Relaxed structures: FeCo2Pd2

Films of FeCo2Pd2 were cut with (001) or (100) faces. Each has the bulk's composition, and bare surfaces. Indices refer to the conventional cell of the ordered crystal (C2/m). The in-plane lattice was held at the bulk's, and all atoms relaxed.

The (001) surface of FeCo2Pd2 (C2/m), 10.4 Å film, spin-polarized, relaxed in PBEsol (VASP):
10
Lattice="2.664 0 0 -1.332 4.4719 0 0 0 22.2395" pbc="T T F"
Co 0 3.355 6.702
Pd 1.332 1.292 7.213
Fe 1.332 3.829 8.559
Pd 0 1.774 9.579
Co 0 4.23 10.625
Co 1.332 2.488 11.614
Pd 0 0.472 12.66
Fe 0 2.89 13.681
Pd 1.332 0.954 15.027
Co 1.332 3.363 15.537

The (100) surface of FeCo2Pd2 (C2/m), 10.9 Å film, spin-polarized, relaxed in PBEsol (VASP):
15
Lattice="6.4151 0 0 0 2.664 0 0 0 22.9266" pbc="T T F"
Pd 0.165 0 6.57
Co 4.433 1.332 7.064
Fe 2.615 0 7.79
Co 0.752 1.332 8.63
Pd 5.01 0 9.151
Pd 2.815 1.332 10.134
Co 0.673 0 10.649
Fe 5.202 1.332 11.463
Co 3.315 0 12.278
Pd 1.173 1.332 12.793
Pd 5.393 0 13.776
Co 3.236 1.332 14.296
Fe 1.373 0 15.137
Co 5.97 1.332 15.862
Pd 3.824 0 16.356
